Relaxed structures: VTe2

Biaxial strain was applied to VTe2 in the (0001) plane. Positive strain is tensile. The atoms and the rest of the lattice relaxed, so that the only stress is the imposed one.

VTe2 (P-6m2), -1% biaxial strain in the (0001) plane, spin-polarized, relaxed in r2SCAN+rVV10:
{"group": "P-6m2", "cell": {"a": 3.568, "c": 21.735}, "sites": [["Te", "2g", 0, 0, 0.2431], ["Te", "2g", 0, 0, 0.4036], ["Te", "2h", "1/3", "2/3", 0.0802], ["V", "1a", 0, 0, 0], ["V", "2h", "1/3", "2/3", 0.3233]]}

VTe2 (P-6m2), -1% biaxial strain in the (0001) plane, spin-polarized, relaxed in rVV10:
{"group": "P-6m2", "cell": {"a": 3.617, "c": 21.512}, "sites": [["Te", "2g", 0, 0, 0.2421], ["Te", "2g", 0, 0, 0.4063], ["Te", "2h", "1/3", "2/3", 0.082], ["V", "1a", 0, 0, 0], ["V", "2h", "1/3", "2/3", 0.324]]}

VTe2 (P-6m2), +1% biaxial strain in the (0001) plane, spin-polarized, relaxed in r2SCAN+rVV10:
{"group": "P-6m2", "cell": {"a": 3.64, "c": 21.488}, "sites": [["Te", "2g", 0, 0, 0.2425], ["Te", "2g", 0, 0, 0.4029], ["Te", "2h", "1/3", "2/3", 0.0801], ["V", "1a", 0, 0, 0], ["V", "2h", "1/3", "2/3", 0.3227]]}

VTe2 (P-6m2), +1% biaxial strain in the (0001) plane, spin-polarized, relaxed in rVV10:
{"group": "P-6m2", "cell": {"a": 3.69, "c": 21.085}, "sites": [["Te", "2g", 0, 0, 0.2415], ["Te", "2g", 0, 0, 0.4065], ["Te", "2h", "1/3", "2/3", 0.0824], ["V", "1a", 0, 0, 0], ["V", "2h", "1/3", "2/3", 0.324]]}

VTe2 (P-6m2), +2% biaxial strain in the (0001) plane, spin-polarized, relaxed in r2SCAN+rVV10:
{"group": "P-6m2", "cell": {"a": 3.676, "c": 21.233}, "sites": [["Te", "2g", 0, 0, 0.2414], ["Te", "2g", 0, 0, 0.4025], ["Te", "2h", "1/3", "2/3", 0.0804], ["V", "1a", 0, 0, 0], ["V", "2h", "1/3", "2/3", 0.3219]]}

VTe2 (P-6m2), +2% biaxial strain in the (0001) plane, spin-polarized, relaxed in rVV10:
{"group": "P-6m2", "cell": {"a": 3.727, "c": 20.922}, "sites": [["Te", "2g", 0, 0, 0.2413], ["Te", "2g", 0, 0, 0.4065], ["Te", "2h", "1/3", "2/3", 0.0824], ["V", "1a", 0, 0, 0], ["V", "2h", "1/3", "2/3", 0.324]]}

VTe2 (P-6m2), +2% biaxial strain in the (0001) plane, other dimensions held, spin-polarized, relaxed in r2SCAN+rVV10:
{"group": "P-6m2", "cell": {"a": 3.676, "c": 21.645}, "sites": [["Te", "2g", 0, 0, 0.2416], ["Te", "2g", 0, 0, 0.4001], ["Te", "2h", "1/3", "2/3", 0.0791], ["V", "1a", 0, 0, 0], ["V", "2h", "1/3", "2/3", 0.3207]]}

VTe2 (P-6m2), +2% biaxial strain in the (0001) plane, other dimensions held, spin-polarized, relaxed in rVV10:
{"group": "P-6m2", "cell": {"a": 3.727, "c": 21.327}, "sites": [["Te", "2g", 0, 0, 0.2421], ["Te", "2g", 0, 0, 0.4048], ["Te", "2h", "1/3", "2/3", 0.0812], ["V", "1a", 0, 0, 0], ["V", "2h", "1/3", "2/3", 0.3234]]}
